Relaxed structures: Cr3WMo2C6

One point defect at a time was put into Cr3WMo2C6: C vacancy (site 2 of 6); C vacancy (site 4 of 6); Mo vacancy (site 1 of 2). The perfect cell has 48 atoms. Its lattice was held, and the atoms relaxed.

A neutral C vacancy (site 2 of 6) in Cr3WMo2C6 (P3m1), 48-atom cell, relaxed in r2SCAN:
{"group": "P3m1", "cell": {"a": 5.656, "c": 16.217}, "sites": [["C", "1a", 0, 0, 0.0715], ["C", "1a", 0, 0, 0.4259], ["C", "1a", 0, 0, 0.5814], ["C", "1a", 0, 0, 0.7586], ["C", "1a", 0, 0, 0.9148], ["C", "3d", 0.0001, 0.5, 0.7587], ["C", "3d", 0.0002, 0.5001, 0.9153], ["C", "3d", 0.0005, 0.5002, 0.5811], ["C", "3d", 0.5009, 0.0018, 0.4248], ["C", "3d", 0.5012, 0.0025, 0.2482], ["C", "3d", 0.5014, 0.0029, 0.0721], ["Cr", "1b", "1/3", "2/3", 0.5043], ["Cr", "1b", "1/3", "2/3", 0.8361], ["Cr", "1b", "1/3", "2/3", 0.9926], ["Cr", "3d", 0.3322, 0.1661, 0.5038], ["Cr", "3d", 0.3324, 0.1662, 0.9931], ["Cr", "3d", 0.3333, 0.1667, 0.8363], ["Mo", "1b", "1/3", "2/3", 0.1603], ["Mo", "1b", "1/3", "2/3", 0.6703], ["Mo", "3d", 0.3316, 0.1658, 0.158], ["Mo", "3d", 0.3334, 0.1667, 0.6702], ["W", "1b", "1/3", "2/3", 0.3362], ["W", "3d", 0.3318, 0.1659, 0.3384]]}

A neutral C vacancy (site 2 of 6) in Cr3WMo2C6 (P3m1), 48-atom cell, relaxed in PBEsol:
{"group": "P3m1", "cell": {"a": 5.618, "c": 16.171}, "sites": [["C", "1a", 0, 0, 0.0716], ["C", "1a", 0, 0, 0.426], ["C", "1a", 0, 0, 0.5815], ["C", "1a", 0, 0, 0.7586], ["C", "1a", 0, 0, 0.9147], ["C", "3d", 0.0001, 0.5, 0.7587], ["C", "3d", 0.0002, 0.5001, 0.9152], ["C", "3d", 0.0004, 0.5002, 0.5812], ["C", "3d", 0.501, 0.0019, 0.4251], ["C", "3d", 0.5013, 0.0026, 0.2479], ["C", "3d", 0.5015, 0.003, 0.072], ["Cr", "1b", "1/3", "2/3", 0.5042], ["Cr", "1b", "1/3", "2/3", 0.8361], ["Cr", "1b", "1/3", "2/3", 0.9927], ["Cr", "3d", 0.3323, 0.1662, 0.5039], ["Cr", "3d", 0.3323, 0.1662, 0.9932], ["Cr", "3d", 0.3333, 0.1667, 0.8363], ["Mo", "1b", "1/3", "2/3", 0.1602], ["Mo", "1b", "1/3", "2/3", 0.6703], ["Mo", "3d", 0.3315, 0.1657, 0.1582], ["Mo", "3d", 0.3334, 0.1667, 0.6702], ["W", "1b", "1/3", "2/3", 0.3362], ["W", "3d", 0.3315, 0.1658, 0.3382]]}

A neutral C vacancy (site 4 of 6) in Cr3WMo2C6 (P3m1), 48-atom cell, relaxed in r2SCAN:
{"group": "P3m1", "cell": {"a": 5.656, "c": 16.217}, "sites": [["C", "1a", 0, 0, 0.0715], ["C", "1a", 0, 0, 0.248], ["C", "1a", 0, 0, 0.4301], ["C", "1a", 0, 0, 0.758], ["C", "1a", 0, 0, 0.915], ["C", "3d", 0.0001, 0.5, 0.0714], ["C", "3d", 0.0004, 0.5002, 0.9148], ["C", "3d", 0.5002, 0.0003, 0.2482], ["C", "3d", 0.5008, 0.0016, 0.5819], ["C", "3d", 0.5013, 0.0026, 0.7582], ["C", "3d", 0.5014, 0.0029, 0.425], ["Cr", "1b", "1/3", "2/3", 0.5037], ["Cr", "1b", "1/3", "2/3", 0.8374], ["Cr", "1b", "1/3", "2/3", 0.9938], ["Cr", "3d", 0.3321, 0.166, 0.8368], ["Cr", "3d", 0.3333, 0.1667, 0.9937], ["Cr", "3d", 0.3408, 0.1704, 0.5016], ["Mo", "1b", "1/3", "2/3", 0.1595], ["Mo", "1b", "1/3", "2/3", 0.67], ["Mo", "3d", 0.333, 0.1665, 0.6717], ["Mo", "3d", 0.3333, 0.1667, 0.1596], ["W", "1b", "1/3", "2/3", 0.3355], ["W", "3d", 0.3322, 0.1661, 0.3361]]}

A neutral C vacancy (site 4 of 6) in Cr3WMo2C6 (P3m1), 48-atom cell, relaxed in PBEsol:
{"group": "P3m1", "cell": {"a": 5.618, "c": 16.171}, "sites": [["C", "1a", 0, 0, 0.0714], ["C", "1a", 0, 0, 0.2478], ["C", "1a", 0, 0, 0.4296], ["C", "1a", 0, 0, 0.758], ["C", "1a", 0, 0, 0.9151], ["C", "3d", 0.0001, 0.5, 0.0713], ["C", "3d", 0.0004, 0.5002, 0.9148], ["C", "3d", 0.5002, 0.0003, 0.2479], ["C", "3d", 0.5009, 0.0018, 0.5819], ["C", "3d", 0.5014, 0.0027, 0.7582], ["C", "3d", 0.5014, 0.0028, 0.4253], ["Cr", "1b", "1/3", "2/3", 0.5038], ["Cr", "1b", "1/3", "2/3", 0.8372], ["Cr", "1b", "1/3", "2/3", 0.9938], ["Cr", "3d", 0.3321, 0.166, 0.8367], ["Cr", "3d", 0.3333, 0.1667, 0.9936], ["Cr", "3d", 0.3395, 0.1698, 0.5019], ["Mo", "1b", "1/3", "2/3", 0.1594], ["Mo", "1b", "1/3", "2/3", 0.67], ["Mo", "3d", 0.3326, 0.1663, 0.6716], ["Mo", "3d", 0.3333, 0.1667, 0.1595], ["W", "1b", "1/3", "2/3", 0.3356], ["W", "3d", 0.3322, 0.1661, 0.3362]]}

A neutral Mo vacancy (site 1 of 2) in Cr3WMo2C6 (P3m1), 48-atom cell, relaxed in r2SCAN:
{"group": "P3m1", "cell": {"a": 5.656, "c": 16.217}, "sites": [["C", "1c", "2/3", "1/3", 0.0736], ["C", "1c", "2/3", "1/3", 0.2461], ["C", "1c", "2/3", "1/3", 0.4268], ["C", "1c", "2/3", "1/3", 0.5812], ["C", "1c", "2/3", "1/3", 0.7588], ["C", "1c", "2/3", "1/3", 0.9137], ["C", "3d", 0.1662, 0.3323, 0.5808], ["C", "3d", 0.1662, 0.3324, 0.7593], ["C", "3d", 0.1663, 0.3327, 0.4238], ["C", "3d", 0.1665, 0.333, 0.9164], ["C", "3d", 0.1725, 0.345, 0.2489], ["C", "3d", 0.1743, 0.3486, 0.0687], ["Cr", "1a", 0, 0, 0.0012], ["Cr", "1a", 0, 0, 0.5018], ["Cr", "1a", 0, 0, 0.8387], ["Cr", "3d", 0.5002, 0.0004, 0.8374], ["Cr", "3d", 0.5003, 0.0006, 0.9951], ["Cr", "3d", 0.5003, 0.0006, 0.5028], ["Mo", "1a", 0, 0, 0.6702], ["Mo", "3d", 0.0075, 0.5038, 0.1604], ["Mo", "3d", 0.5, 0.0001, 0.6701], ["W", "1a", 0, 0, 0.3308], ["W", "3d", 0.0005, 0.5003, 0.3354]]}

A neutral Mo vacancy (site 1 of 2) in Cr3WMo2C6 (P3m1), 48-atom cell, relaxed in PBEsol:
{"group": "P3m1", "cell": {"a": 5.618, "c": 16.171}, "sites": [["C", "1c", "2/3", "1/3", 0.0733], ["C", "1c", "2/3", "1/3", 0.246], ["C", "1c", "2/3", "1/3", 0.4268], ["C", "1c", "2/3", "1/3", 0.5812], ["C", "1c", "2/3", "1/3", 0.7589], ["C", "1c", "2/3", "1/3", 0.9139], ["C", "3d", 0.1662, 0.3324, 0.581], ["C", "3d", 0.1662, 0.3325, 0.7593], ["C", "3d", 0.1663, 0.3326, 0.9165], ["C", "3d", 0.1663, 0.3327, 0.4241], ["C", "3d", 0.1724, 0.3447, 0.2486], ["C", "3d", 0.1745, 0.3489, 0.0691], ["Cr", "1a", 0, 0, 0.0005], ["Cr", "1a", 0, 0, 0.502], ["Cr", "1a", 0, 0, 0.8385], ["Cr", "3d", 0.5001, 0.0003, 0.8373], ["Cr", "3d", 0.5002, 0.0005, 0.5029], ["Cr", "3d", 0.5003, 0.0006, 0.9949], ["Mo", "1a", 0, 0, 0.6702], ["Mo", "3d", 0.0069, 0.5035, 0.1602], ["Mo", "3d", 0.5, 0.0001, 0.6701], ["W", "1a", 0, 0, 0.3312], ["W", "3d", 0.0003, 0.5001, 0.3353]]}
